Relaxed structures: GeSi3

In GeSi3, one Ge atom in 8 (next to 4 Si) was replaced by P or As. All runs used one cell of 32 atoms, in which the atoms and the lattice relaxed.

GeSi3 (Pm), relaxed in r2SCAN:
{"group": "Pm", "cell": {"a": 6.705, "b": 3.871, "c": 12.788, "beta": 90.01}, "sites": [["Ge", "1a", 0.3383, 0, 0.5341], ["Ge", "1b", 0.1627, 0.5, 0.4691], ["Ge", "1b", 0.1659, 0.5, 0.9689], ["Ge", "1b", 0.1662, 0.5, 0.2777], ["Si", "1a", 0.3346, 0, 0.7221], ["Si", "1a", 0.3381, 0, 0.0315], ["Si", "1a", 0.3386, 0, 0.2165], ["Si", "1a", 0.6672, 0, 0.2815], ["Si", "1a", 0.6673, 0, 0.9682], ["Si", "1a", 0.6677, 0, 0.7824], ["Si", "1a", 0.6704, 0, 0.4677], ["Si", "1b", 0.1656, 0.5, 0.7801], ["Si", "1b", 0.8282, 0.5, 0.2172], ["Si", "1b", 0.8285, 0.5, 0.0318], ["Si", "1b", 0.8287, 0.5, 0.5325], ["Si", "1b", 0.832, 0.5, 0.7187]]}

GeSi3 (Pm), relaxed in r2SCAN+SOC:
{"group": "Pm", "cell": {"a": 6.704, "b": 3.871, "c": 12.788, "beta": 90.01}, "sites": [["Ge", "1a", 0.1627, 0, 0.4691], ["Ge", "1a", 0.1659, 0, 0.9689], ["Ge", "1a", 0.1662, 0, 0.2777], ["Ge", "1b", 0.3382, 0.5, 0.5341], ["Si", "1a", 0.1656, 0, 0.7801], ["Si", "1a", 0.8282, 0, 0.2172], ["Si", "1a", 0.8285, 0, 0.0318], ["Si", "1a", 0.8288, 0, 0.5325], ["Si", "1a", 0.832, 0, 0.7187], ["Si", "1b", 0.3346, 0.5, 0.722], ["Si", "1b", 0.3381, 0.5, 0.0315], ["Si", "1b", 0.3385, 0.5, 0.2165], ["Si", "1b", 0.6672, 0.5, 0.2815], ["Si", "1b", 0.6673, 0.5, 0.9682], ["Si", "1b", 0.6677, 0.5, 0.7824], ["Si", "1b", 0.6704, 0.5, 0.4677]]}

GeSi3 (Pm), relaxed in HSE06:
{"group": "Pm", "cell": {"a": 6.704, "b": 3.87, "c": 12.788, "beta": 90.01}, "sites": [["Ge", "1a", 0.1624, 0, 0.4692], ["Ge", "1a", 0.1658, 0, 0.969], ["Ge", "1a", 0.1661, 0, 0.2775], ["Ge", "1b", 0.3385, 0.5, 0.5342], ["Si", "1a", 0.1655, 0, 0.78], ["Si", "1a", 0.8278, 0, 0.2171], ["Si", "1a", 0.8281, 0, 0.0318], ["Si", "1a", 0.8284, 0, 0.5326], ["Si", "1a", 0.8319, 0, 0.7188], ["Si", "1b", 0.3347, 0.5, 0.7223], ["Si", "1b", 0.3385, 0.5, 0.0315], ["Si", "1b", 0.339, 0.5, 0.2164], ["Si", "1b", 0.6674, 0.5, 0.2815], ["Si", "1b", 0.6675, 0.5, 0.9681], ["Si", "1b", 0.6678, 0.5, 0.7824], ["Si", "1b", 0.6707, 0.5, 0.4677]]}

P substituting for Ge (next to 4 Si) in GeSi3 (Pm), 1 in 8, relaxed in r2SCAN:
32
Lattice="-6.715 3.8603 -0.0036 6.715 3.8603 0.0036 -0.0068 3.8603 -12.6939" pbc="T T T"
P 1.104 5.791 -12.322
Si -2.234 7.74 -12.277
Si 4.481 7.702 -12.273
Ge 1.092 9.651 -12.295
Si 1.11 5.791 -9.975
Si -2.238 7.727 -9.928
Si 4.476 7.714 -9.925
Si 1.093 9.651 -9.897
Si -1.125 5.791 -9.166
Si -4.477 7.723 -9.206
Si 2.238 7.719 -9.202
Si -1.137 9.651 -9.116
Ge 2.262 3.875 -6.794
Si -1.138 5.791 -6.774
Ge 2.262 7.706 -6.794
Si 5.56 5.791 -6.745
Ge -5.623 5.791 -5.977
Si -2.222 3.864 -5.945
Ge 1.088 5.791 -5.931
Si -2.222 7.717 -5.945
Si -2.238 3.862 -3.56
Si 4.477 3.859 -3.556
Ge 1.111 1.93 -3.526
Ge 1.122 5.791 -3.483
Si -1.156 5.791 -2.759
Si -1.15 1.93 -2.744
Si 2.277 3.843 -2.728
Si -4.438 3.877 -2.732
Si -1.153 1.93 -0.376
Si 2.278 3.835 -0.37
Si -4.437 3.886 -0.374
Si -1.154 5.791 -0.408

P substituting for Ge (next to 4 Si) in GeSi3 (Pm), 1 in 8, relaxed in PBEsol:
32
Lattice="-6.7082 3.856 -0.0034 6.7082 3.856 0.0034 -0.0064 3.856 -12.6505" pbc="T T T"
P 1.099 5.784 -12.286
Ge 1.084 9.64 -12.253
Si -2.227 7.732 -12.232
Si 4.481 7.692 -12.229
Si 1.107 5.784 -9.947
Si -2.231 7.718 -9.888
Si 4.477 7.706 -9.885
Si 1.088 9.64 -9.858
Si -4.472 7.715 -9.187
Si 2.236 7.709 -9.184
Si -1.12 5.784 -9.134
Si -1.136 9.64 -9.081
Ge 2.26 3.874 -6.778
Ge 2.26 7.693 -6.778
Si -1.137 5.784 -6.749
Si 5.554 5.784 -6.718
Ge -5.615 5.784 -5.964
Si -2.22 3.86 -5.927
Ge 1.085 5.784 -5.906
Si -2.22 7.708 -5.927
Ge 1.111 1.928 -3.515
Si -2.236 3.857 -3.548
Si 4.472 3.855 -3.545
Ge 1.123 5.784 -3.46
Si -1.157 5.784 -2.754
Si -1.149 1.928 -2.739
Si 2.277 3.836 -2.715
Si -4.432 3.876 -2.718
Si -1.146 1.928 -0.374
Si 2.274 3.829 -0.36
Si -4.435 3.883 -0.363
Si -1.157 5.784 -0.409

P substituting for Ge (next to 4 Si) in GeSi3 (Pm), 1 in 8, relaxed in HSE06:
32
Lattice="-6.6977 3.8671 -0.0013 6.6977 3.8671 0.0013 -0.0025 3.8671 -12.6862" pbc="T T T"
P 1.114 5.801 -12.319
Si 4.477 7.718 -12.266
Si -2.221 7.75 -12.267
Ge 1.089 9.668 -12.287
Si 1.116 5.801 -9.975
Si -2.221 7.74 -9.92
Si 4.477 7.729 -9.919
Si 1.099 9.668 -9.891
Si -1.115 5.801 -9.158
Si -4.459 7.737 -9.206
Si 2.239 7.732 -9.205
Si -1.128 9.668 -9.111
Ge 2.258 3.882 -6.795
Si -1.136 5.801 -6.769
Ge 2.258 7.719 -6.795
Si 5.545 5.801 -6.744
Ge -5.605 5.801 -5.972
Si -2.212 3.871 -5.941
Ge 1.088 5.801 -5.928
Si -2.212 7.731 -5.941
Si -2.233 3.868 -3.557
Si 4.465 3.866 -3.555
Ge 1.108 1.934 -3.521
Ge 1.116 5.801 -3.477
Si -1.161 5.801 -2.756
Si -1.153 1.934 -2.743
Si -4.429 3.883 -2.724
Si 2.269 3.852 -2.723
Si -1.148 1.934 -0.375
Si 2.266 3.848 -0.366
Si -4.431 3.887 -0.367
Si -1.16 5.801 -0.406

As substituting for Ge (next to 4 Si) in GeSi3 (Pm), 1 in 8, relaxed in r2SCAN:
32
Lattice="-6.7325 3.8689 -0.0042 6.7325 3.8689 0.0042 -0.0079 3.8689 -12.7419" pbc="T T T"
As 1.099 5.803 -12.367
Si 4.492 7.717 -12.318
Si -2.24 7.759 -12.322
Ge 1.097 9.672 -12.338
Si -2.246 7.744 -9.965
Si 4.487 7.732 -9.96
Si 1.113 5.803 -9.931
Si 1.099 9.672 -9.933
Si -1.138 5.803 -9.183
Si -4.485 7.732 -9.219
Si 2.248 7.744 -9.214
Si -1.139 9.672 -9.152
Ge 2.27 3.874 -6.806
Si -1.147 5.803 -6.794
Si 5.575 5.803 -6.772
Ge 2.27 7.733 -6.806
Si -2.226 3.872 -5.968
Ge -5.644 5.803 -5.981
Ge 1.09 5.803 -5.968
Si -2.226 7.735 -5.968
Si -2.242 3.873 -3.585
Si 4.491 3.865 -3.581
Ge 1.112 1.934 -3.522
Ge 1.12 5.803 -3.518
Si -1.167 1.934 -2.77
Si -4.445 3.874 -2.761
Si 2.288 3.864 -2.757
Si -1.158 5.803 -2.774
Si -1.223 1.934 -0.408
Si -4.417 3.839 -0.407
Si 2.315 3.899 -0.403
Si -1.152 5.803 -0.416

As substituting for Ge (next to 4 Si) in GeSi3 (Pm), 1 in 8, relaxed in PBEsol:
32
Lattice="-6.7105 3.8719 -0.0012 6.7105 3.8719 0.0012 -0.0023 3.8719 -12.7018" pbc="T T T"
As 1.107 5.808 -12.332
Si 4.488 7.721 -12.279
Si -2.222 7.767 -12.28
Ge 1.093 9.68 -12.299
Si 1.116 5.808 -9.9
Si 4.482 7.737 -9.927
Si -2.228 7.75 -9.928
Si 1.1 9.68 -9.897
Si -1.13 5.808 -9.154
Si -4.465 7.738 -9.196
Si 2.245 7.75 -9.194
Si -1.132 9.68 -9.119
Ge 2.265 3.879 -6.789
Si -1.145 5.808 -6.772
Si 5.556 5.808 -6.75
Ge 2.265 7.737 -6.789
Si -2.213 3.875 -5.95
Ge -5.62 5.808 -5.964
Si -2.213 7.741 -5.95
Ge 1.088 5.808 -5.948
Si -2.233 3.875 -3.575
Si 4.477 3.869 -3.573
Ge 1.113 1.936 -3.51
Ge 1.116 5.808 -3.5
Si -1.164 1.936 -2.764
Si -1.161 5.808 -2.769
Si -4.429 3.876 -2.749
Si 2.281 3.867 -2.748
Si -1.217 1.936 -0.406
Si -4.407 3.838 -0.4
Si 2.304 3.906 -0.399
Si -1.155 5.808 -0.417

As substituting for Ge (next to 4 Si) in GeSi3 (Pm), 1 in 8, relaxed in r2SCAN+SOC:
32
Lattice="-6.7337 3.8676 -0.0045 6.7337 3.8676 0.0045 -0.0085 3.8676 -12.7402" pbc="T T T"
As 1.097 5.801 -12.365
Si 4.492 7.714 -12.316
Si -2.242 7.757 -12.321
Ge 1.098 9.669 -12.337
Si -2.247 7.741 -9.963
Si 4.486 7.729 -9.959
Si 1.113 5.801 -9.93
Si 1.098 9.669 -9.931
Si -1.138 5.801 -9.182
Si -4.486 7.729 -9.218
Si 2.248 7.741 -9.213
Si -1.14 9.669 -9.151
Ge 2.271 3.872 -6.805
Si -1.147 5.801 -6.794
Si 5.576 5.801 -6.771
Ge 2.271 7.73 -6.805
Si -2.226 3.871 -5.968
Ge -5.645 5.801 -5.981
Ge 1.09 5.801 -5.967
Si -2.226 7.732 -5.968
Si -2.242 3.872 -3.585
Si 4.491 3.864 -3.58
Ge 1.112 1.934 -3.522
Ge 1.12 5.801 -3.518
Si -1.167 1.934 -2.77
Si -4.445 3.872 -2.761
Si 2.288 3.863 -2.756
Si -1.158 5.801 -2.774
Si -1.224 1.934 -0.409
Si -4.417 3.838 -0.407
Si 2.316 3.897 -0.403
Si -1.151 5.801 -0.415

As substituting for Ge (next to 4 Si) in GeSi3 (Pm), 1 in 8, relaxed in HSE06:
32
Lattice="-6.7102 3.8786 -0.0012 6.7102 3.8786 0.0012 -0.0023 3.8786 -12.7322" pbc="T T T"
As 1.115 5.818 -12.367
Si 4.487 7.739 -12.309
Si -2.223 7.775 -12.311
Ge 1.094 9.697 -12.33
Si -2.227 7.763 -9.955
Si 4.483 7.752 -9.954
Si 1.12 5.818 -9.932
Si 1.105 9.697 -9.925
Si -1.128 5.818 -9.176
Si -4.464 7.753 -9.216
Si 2.246 7.762 -9.215
Si -1.13 9.697 -9.147
Ge 2.265 3.884 -6.805
Si -1.146 5.818 -6.789
Si 5.557 5.818 -6.771
Ge 2.265 7.752 -6.805
Si -2.212 3.881 -5.963
Ge -5.619 5.818 -5.973
Ge 1.089 5.818 -5.964
Si -2.212 7.755 -5.963
Si -2.234 3.881 -3.581
Si 4.476 3.876 -3.58
Ge 1.11 1.939 -3.513
Ge 1.113 5.818 -3.512
Si -1.17 1.939 -2.765
Si -4.431 3.88 -2.753
Si 2.279 3.877 -2.751
Si -1.164 5.818 -2.771
Si -1.22 1.939 -0.404
Si -4.406 3.839 -0.401
Si 2.304 3.918 -0.4
Si -1.16 5.818 -0.412
